Magnetic moments of TbGd4Ag2Sb (I4/mcm)

The starting structure is that of Tb5Au2Sb (I4/mcm), with the Tb on one of its sites replaced by Gd, and Au replaced by Ag.

Method
VASP relaxed the atoms and the lattice in PBE+U, with PBE PAW potentials (Ag, Sb, Gd, Tb_3), a 520 eV cutoff, Gaussian smearing of 0.1 eV, U = 6 eV on Gd f and 5×5×5 k-points along the computed cell's own vectors. The spins are collinear and spin–orbit coupling is left out, so no moment has an orbital part. An atom's moment is the part within a sphere round it, so the atoms' moments needn't add up to the cell's. In a test, a search of spin orders like the one below ended with antiparallel spins for three in four known antiferromagnets, and with parallel ones for seven in eight ferromagnets.

Computing times, on virtual CPUs of a shared Intel Xeon server
Method | k-points | Work | Runs | Total CPU time
PBE+U (VASP) | 5×5×5 | 1 cell of 16 atoms, relaxed | 6 | 33 h
A total includes any relaxation, mostly from another method's geometry, and further runs for band edges, spin states, other properties or references, whose cells and meshes can differ.

The 4f electrons of Tb are frozen in the core, as in Tb³⁺, so no computed moment includes theirs. By Hund's rules the free ion has 9 μB, from spin and orbit together, and a crystal's field can lower that. The PBE+U formation energy is against the pure elements, each relaxed by the same method, and has no fitted corrections. In a test on known compounds, such values lay typically 0.05 eV per atom from measured enthalpies, and over 0.18 in one case of ten. It doesn't show whether the crystal is stable against other compounds.

Structure
The crystal is tetragonal, I4/mcm (No. 140), with a = 8.191 Å, c = 13.265 Å. These and the sites are of the conventional cell, and the computed one has 16 atoms.

Element | Site | Position | Spin moment in PBE+U, without the 4f electrons of Tb (μB)
Ag | 8h | 0.1325, 0.3675, 0 | 0.03
Sb | 4a | 0, 0, 1/4 | −0.06
Gd | 16l | 0.3414, 0.1586, 0.1479 | 7.06
Tb | 4c | 0, 0, 0 | 0.22

Results
Net spin moment of the 16-atom cell, without the 4f electrons of Tb: PBE+U gives 61.87 μB
Formation energy: PBE+U gives −0.414 eV/atom
Volume: PBE+U gives 27.81 Å³ per atom

In PBE+U the state given has parallel spins, and no gap or one of under 0.1 eV. Its spins started with sizes of 7 μB on Gd. The crystal was first relaxed from a start with parallel spins, and two other patterns of signs were then tried at that geometry. The first state is the one given. The nearest other had antiparallel spins that don't cancel, with a net moment of 45.94 μB for this cell, and lay 1 meV per atom of Gd above it. So small a difference leaves the true order open. The relaxation kept the symmetry of the atoms and their starting spins. Any distortions of under 0.02 Å were then averaged out.